Magnetic moments of Nb2CrCo9 (P63mc)

The starting structure is that of NbCo3 (P63mc), with the Nb on one of its sites replaced by Cr.

VASP relaxed the atoms and the lattice in PBE, with PBE PAW potentials (Cr_pv, Co, Nb_pv), a 520 eV cutoff, Gaussian smearing of 0.1 eV and 7×7×2 k-points along the computed cell's own vectors. The spins are collinear and spin–orbit coupling is left out, so no moment has an orbital part. An atom's moment is the part within a sphere round it, so the atoms' moments needn't add up to the cell's. In a test, such moments on V to Ni lay typically 0.2 to 0.4 μB from measured ordered moments.

Computing times, on virtual CPUs of a shared server
Method | k-points | Work | Runs | Total CPU time
PBE (VASP) | 7×7×2 | 1 cell of 24 atoms, relaxed | 2 | 2.4 h
A total includes any relaxation, mostly from another method's geometry, and further runs for band edges, spin states, other properties or references, whose cells and meshes can differ.

The PBE formation energy is against the pure elements, each relaxed by the same method, and has no fitted corrections. In a test on known compounds, such values lay typically 0.05 eV per atom from measured enthalpies, and over 0.18 in one case of ten. It doesn't show whether the crystal is stable against other compounds.

Property | Method and value
Net spin moment of the 24-atom cell | PBE gives 26.53 μB
Formation energy | PBE gives −0.043 eV/atom
Volume | PBE gives 12.19 Å³ per atom

In PBE the state given has antiparallel spins that don't cancel, and no gap or one of under 0.1 eV. Its spins started with sizes of 3 μB on Cr and 2.5 μB on Co. The crystal was relaxed from a start with parallel spins. No other order was tried, so the true one is left open. The relaxation kept the symmetry of the atoms and their starting spins. Any distortions of under 0.02 Å were then averaged out.

The crystal is hexagonal, P63mc (No. 186), with a = 4.691 Å, c = 15.353 Å. These and the sites are of the conventional cell, and the computed one has 24 atoms.

Element | Site | Position | Spin moment in PBE (μB)
Cr | 2a | 0, 0, 0.0941 | 2.61
Co | 6c | 0.5014, 0.0027, 0.4994 | 1.14
Co | 6c | 0.1629, 0.3258, 0.2511 | 1.31
Co | 2b | 2/3, 1/3, 0.3426 | 1.58
Co | 2b | 1/3, 2/3, 0.3730 | 1.19
Co | 2b | 1/3, 2/3, 0.1250 | 1.38
Nb | 2b | 2/3, 1/3, 0.1569 | −0.44
Nb | 2a | 0, 0, 0.4069 | −0.39